Relaxed structures: BaTl2

Films of BaTl2 with (11-20) faces were cut to different thicknesses. Each has the bulk's composition, and bare surfaces. The in-plane lattice was held at the bulk's, and all atoms relaxed.

The (11-20) surface of BaTl2 (P63/mmc), 5.2 Å film, relaxed in PBEsol (Quantum ESPRESSO):
12
Lattice="8.2943 0 0 0 9.0824 0 0 0 15.6227" pbc="T T F"
Ba 2.074 4.543 6.424
Ba 6.221 4.54 6.424
Tl 0.018 1.484 6.465
Tl 4.129 1.484 6.465
Tl 4.166 7.598 6.465
Tl 8.276 7.598 6.465
Ba 2.074 0.001 9.198
Tl 4.166 3.057 9.158
Tl 8.276 3.057 9.158
Tl 0.018 6.025 9.158
Tl 4.129 6.025 9.158
Ba 6.221 9.081 9.198

The (11-20) surface of BaTl2 (P63/mmc), 7.9 Å film, relaxed in PBEsol (Quantum ESPRESSO):
18
Lattice="8.2943 0 0 0 9.0824 0 0 0 18.2453" pbc="T T F"
Tl 0.489 1.527 6.362
Tl 3.658 1.527 6.362
Tl 4.637 7.555 6.362
Tl 7.805 7.555 6.362
Ba 6.221 4.179 6.491
Ba 2.074 4.903 6.491
Ba 6.221 0.362 9.123
Tl 0.459 3.027 9.123
Tl 3.688 3.027 9.123
Tl 4.606 6.055 9.123
Tl 7.836 6.055 9.123
Ba 2.074 8.72 9.123
Ba 6.221 4.179 11.754
Ba 2.074 4.903 11.754
Tl 0.489 1.527 11.883
Tl 3.658 1.527 11.883
Tl 4.637 7.555 11.883
Tl 7.805 7.555 11.883

The (11-20) surface of BaTl2 (P63/mmc), 10.5 Å film, relaxed in PBEsol (Quantum ESPRESSO):
24
Lattice="8.2943 0 0 0 9.0824 0 0 0 20.868" pbc="T T F"
Tl 4.504 1.524 6.257
Tl 7.938 1.524 6.257
Tl 0.356 7.559 6.257
Tl 3.791 7.559 6.257
Ba 2.074 4.338 6.518
Ba 6.221 4.745 6.518
Ba 2.074 0.135 9.042
Ba 6.221 8.947 9.042
Tl 4.51 3.008 9.093
Tl 7.932 3.008 9.093
Tl 0.362 6.074 9.093
Tl 3.785 6.074 9.093
Tl 0.362 1.533 11.775
Tl 3.785 1.533 11.775
Ba 6.221 4.406 11.826
Ba 2.074 4.676 11.826
Tl 4.51 7.549 11.775
Tl 7.932 7.549 11.775
Ba 6.221 0.203 14.35
Ba 2.074 8.879 14.35
Tl 0.356 3.017 14.611
Tl 3.791 3.017 14.611
Tl 4.504 6.065 14.611
Tl 7.938 6.065 14.611
